Relaxed structures: LaAg3In2

Films of LaAg3In2 with (10-10) faces were cut to different thicknesses. Each has the bulk's composition, and bare surfaces. Indices refer to the conventional cell of the ordered crystal (P63/mmc). The in-plane lattice was held at the bulk's, and all atoms relaxed.

The (10-10) surface of LaAg3In2 (P63/mmc), 4.1 Å film, relaxed in r2SCAN:
12
Lattice="4.8153 0 0 0 13.54 0 0 0 15.7554" pbc="T T F"
Ag 0 2.003 6.617
Ag 0 4.767 6.617
In 0 7.721 6.581
In 0 12.589 6.581
La 2.408 10.155 7.276
Ag 2.408 0 7.878
Ag 2.408 6.77 7.878
La 2.408 3.385 8.479
Ag 0 8.773 9.138
Ag 0 11.537 9.138
In 0 0.951 9.174
In 0 5.819 9.174

The (10-10) surface of LaAg3In2 (P63/mmc), 4.1 Å film, relaxed in PBEsol:
12
Lattice="4.7722 0 0 0 13.2913 0 0 0 15.7554" pbc="T T F"
In 0 7.583 6.514
In 0 12.354 6.514
Ag 0 1.95 6.67
Ag 0 4.696 6.67
La 2.386 9.968 7.338
Ag 2.386 0 7.878
Ag 2.386 6.646 7.878
La 2.386 3.323 8.417
Ag 0 8.595 9.086
Ag 0 11.342 9.086
In 0 0.938 9.241
In 0 5.708 9.241

The (10-10) surface of LaAg3In2 (P63/mmc), 8.3 Å film, relaxed in r2SCAN:
24
Lattice="4.8153 0 0 0 13.54 0 0 0 19.8884" pbc="T T F"
Ag 0 1.956 6.419
Ag 0 4.814 6.419
In 0 7.624 6.71
In 0 12.686 6.71
La 2.408 10.155 7.665
Ag 2.408 0.12 7.829
La 2.408 3.385 7.77
Ag 2.408 6.65 7.829
In 0 1.115 9.329
In 0 5.655 9.329
Ag 0 8.725 9.323
Ag 0 11.585 9.323
Ag 2.408 1.955 10.565
Ag 2.408 4.815 10.565
In 2.408 7.885 10.559
In 2.408 12.425 10.559
Ag 0 6.89 12.059
La 0 10.155 12.118
Ag 0 13.42 12.059
La 0 3.385 12.223
In 2.408 0.854 13.178
In 2.408 5.916 13.178
Ag 2.408 8.726 13.47
Ag 2.408 11.584 13.47

The (10-10) surface of LaAg3In2 (P63/mmc), 8.3 Å film, relaxed in PBEsol:
24
Lattice="4.7722 0 0 0 13.2913 0 0 0 19.8884" pbc="T T F"
Ag 0 1.907 6.449
Ag 0 4.739 6.449
In 0 7.524 6.701
In 0 12.413 6.701
La 2.386 9.968 7.69
La 2.386 3.323 7.783
Ag 2.386 0.075 7.889
Ag 2.386 6.571 7.889
In 0 1.139 9.306
In 0 5.507 9.306
Ag 0 8.547 9.327
Ag 0 11.39 9.327
Ag 2.386 1.901 10.561
Ag 2.386 4.745 10.561
In 2.386 7.785 10.583
In 2.386 12.152 10.583
Ag 0 6.721 11.999
Ag 0 13.216 11.999
La 0 9.968 12.106
La 0 3.323 12.198
In 2.386 0.878 13.187
In 2.386 5.767 13.187
Ag 2.386 8.553 13.439
Ag 2.386 11.384 13.439

The (10-10) surface of LaAg3In2 (P63/mmc), 12.4 Å film, relaxed in r2SCAN:
36
Lattice="4.8153 0 0 0 13.54 0 0 0 24.0215" pbc="T T F"
Ag 0 1.97 6.403
Ag 0 4.8 6.403
In 0 7.629 6.542
In 0 12.681 6.542
La 2.408 10.155 7.531
La 2.408 3.385 7.853
Ag 2.408 6.784 7.867
Ag 2.408 13.526 7.867
In 0 1.034 9.241
In 0 5.736 9.241
Ag 0 8.716 9.209
Ag 0 11.594 9.209
Ag 2.408 1.86 10.61
Ag 2.408 4.91 10.61
In 2.408 7.914 10.597
In 2.408 12.396 10.597
Ag 0 0 12.011
La 0 3.385 11.969
Ag 0 6.77 12.011
La 0 10.155 12.052
In 2.408 1.144 13.424
In 2.408 5.626 13.424
Ag 2.408 8.63 13.412
Ag 2.408 11.68 13.412
Ag 0 1.946 14.813
Ag 0 4.824 14.813
In 0 7.804 14.781
In 0 12.506 14.781
Ag 2.408 0.014 16.155
Ag 2.408 6.756 16.155
La 2.408 10.155 16.168
La 2.408 3.385 16.491
In 0 0.859 17.479
In 0 5.911 17.479
Ag 0 8.74 17.618
Ag 0 11.57 17.618

The (10-10) surface of LaAg3In2 (P63/mmc), 12.4 Å film, relaxed in PBEsol:
36
Lattice="4.7722 0 0 0 13.2913 0 0 0 24.0215" pbc="T T F"
Ag 0 1.918 6.462
Ag 0 4.728 6.462
In 0 7.523 6.574
In 0 12.414 6.574
La 2.386 9.968 7.604
La 2.386 3.323 7.871
Ag 2.386 6.663 7.925
Ag 2.386 13.274 7.925
Ag 0 8.544 9.237
Ag 0 11.393 9.237
In 0 1.05 9.265
In 0 5.595 9.265
Ag 2.386 1.832 10.61
Ag 2.386 4.814 10.61
In 2.386 7.798 10.626
In 2.386 12.139 10.626
Ag 0 0 12.011
La 0 3.323 11.973
Ag 0 6.646 12.011
La 0 9.968 12.048
In 2.386 1.153 13.395
In 2.386 5.493 13.395
Ag 2.386 8.478 13.412
Ag 2.386 11.459 13.412
Ag 0 1.898 14.784
Ag 0 4.747 14.784
In 0 7.696 14.757
In 0 12.241 14.757
Ag 2.386 0.017 16.097
Ag 2.386 6.628 16.097
La 2.386 9.968 16.151
La 2.386 3.323 16.418
In 0 0.878 17.448
In 0 5.768 17.448
Ag 0 8.563 17.559
Ag 0 11.374 17.559
